NbWCl8 (C2)

NbWCl8 was derived from WCl4 (C2/m) by replacing 50% of the W by Nb in an ordered pattern.

How was it computed?
The geometry is from r2SCAN+D3(BJ) (VASP, 450 eV cutoff) under symmetry constraints. Values from rev-vdW-DF2 (VASP) follow a separate relaxation.

Computing times, on virtual CPUs of a shared Intel Xeon server
Method | k-points | One run
r2SCAN+D3(BJ) (VASP) | 7×7×6 | not given
r2SCAN+D3(BJ) (GPAW) | 7×7×6 | 9.3 min on 8 CPUs
rev-vdW-DF2 (VASP) | 7×7×6 | not given
r2SCAN+rVV10 (VASP) | 7×7×6 | not given
SCAN+rVV10 (VASP) | 7×7×6 | not given
One run is the wall time to compute the 10-atom cell from scratch, at fixed geometry with those k-points, plus any analysis of its bands, orbitals and charges, which differs between methods.

The density of states is a broadened average over interpolated bands, and can be 20% or more from the value at the Fermi level itself.

Where are the atoms?
The crystal is monoclinic (C2). Its primitive cell in JSON:
{"lattice_angstrom": [[5.8572, -3.3103, -0.0964], [5.8572, 3.3103, -0.0964], [-5.3093, 0.0, 6.1476]], "species": ["Cl", "Cl", "Cl", "Cl", "Cl", "Cl", "Cl", "Cl", "Nb", "W"], "fractional": [[0.2265, 0.2124, 0.1835], [0.7876, 0.7735, 0.8165], [0.3059, 0.3183, 0.8429], [0.6817, 0.6941, 0.1571], [0.7869, 0.2756, 0.3114], [0.2099, 0.7295, 0.6929], [0.7244, 0.2131, 0.6886], [0.2705, 0.7901, 0.3071], [0.7906, 0.2094, 0.0], [0.216, 0.784, 0.0]]}

What is known of its stability?
Its r2SCAN+D3(BJ) energy of mixing from WCl4 and NbCl4 in the C2/m structure is +18 meV/atom.

What does the calculation predict?
Formation energy (eV/atom): r2SCAN+D3(BJ) gives −1.306, rev-vdW-DF2 gives −1.235
Volume per atom (Å³): r2SCAN+D3(BJ) gives 23.50, rev-vdW-DF2 gives 23.34
Density of states within 0.4 eV of E_F (states/eV per atom): r2SCAN+D3(BJ) gives 0.38, rev-vdW-DF2 gives 0.45

It has no band gap in r2SCAN+D3(BJ), and the states at the Fermi level are mainly W d, Cl p and Nb d. Local-orbital LDA in the program SIESTA disagrees on the volume per atom, giving 20.63 Å³. The hybrid HSE06+D3(BJ) in the program VASP has no result, as it failed a test of convergence.